Relaxed structures: CaMgPb2P4

The Pb and Ca atoms of CaMgPb2P4 were arranged in different patterns on the sites that they share. All patterns used one cell of 16 atoms with 6 of these sites, and the atoms and the lattice relaxed.

CaMgPb2P4 (C2), relaxed in r2SCAN (VASP):
{"group": "C2", "cell": {"a": 8.809, "b": 11.818, "c": 6.229, "beta": 135.0}, "sites": [["Ca", "2a", 0, 0.9999, 0], ["Mg", "2b", 0, 0.75, 0.5], ["P", "4c", 0.2334, 0.6324, 0.9931], ["P", "4c", 0.2403, 0.3676, 0.4737], ["Pb", "2a", 0, 0.5, 0], ["Pb", "2b", 0, 0.25, 0.5]]}

CaMgPb2P4 (C2), relaxed in PBEsol (VASP):
{"group": "C2", "cell": {"a": 8.785, "b": 11.715, "c": 6.212, "beta": 135.0}, "sites": [["Ca", "2a", 0, 0, 0], ["Mg", "2b", 0, 0.25, 0.5], ["P", "4c", 0.2346, 0.368, 0.4755], ["P", "4c", 0.2409, 0.632, 0.0063], ["Pb", "2a", 0, 0.5, 0], ["Pb", "2b", 0, 0.75, 0.5]]}

CaMgPb2P4 (I-42m), relaxed in r2SCAN (VASP):
{"group": "I-42m", "cell": {"a": 6.031, "c": 12.584}, "sites": [["Ca", "2a", 0, 0, 0], ["Mg", "2b", 0, 0, 0.5], ["P", "8i", 0.2341, 0.2341, 0.3732], ["Pb", "4d", 0, 0.5, 0.25]]}

CaMgPb2P4 (started in I-42m), relaxed in PBEsol (VASP):
{"group": "Fmm2", "cell": {"a": 8.473, "b": 8.474, "c": 12.567}, "sites": [["Ca", "4a", 0, 0, 0.75], ["Mg", "4a", 0, 0, 0.25], ["P", "8c", 0, 0.2351, 0.3766], ["P", "8d", 0.2351, 0, 0.1234], ["Pb", "8b", 0.25, 0.25, 0]]}

CaMgPb2P4 (Aem2), relaxed in PBEsol (VASP):
{"group": "Aem2", "cell": {"a": 8.746, "b": 8.534, "c": 12.162}, "sites": [["Ca", "4b", 0.5, 0, 0.4932], ["Mg", "4c", 0.25, 0.25, 0.7511], ["P", "4c", 0.0077, 0.25, 0.8774], ["P", "4c", 0.4997, 0.25, 0.3536], ["P", "8d", 0.2416, 0.0043, 0.6314], ["Pb", "4a", 0, 0, 0.0105], ["Pb", "4c", 0.246, 0.25, 0.2513]]}

CaMgPb2P4 (Ama2), relaxed in PBEsol (VASP):
{"group": "Ama2", "cell": {"a": 8.488, "b": 8.752, "c": 12.302}, "sites": [["Ca", "4a", 0, 0, 0.9995], ["Mg", "4b", 0.25, 0.2618, 0.752], ["P", "4b", 0.25, 0.4872, 0.6319], ["P", "4b", 0.25, 0.497, 0.1329], ["P", "8c", 0.0018, 0.2561, 0.8709], ["Pb", "4a", 0, 0, 0.4943], ["Pb", "4b", 0.25, 0.2232, 0.2477]]}
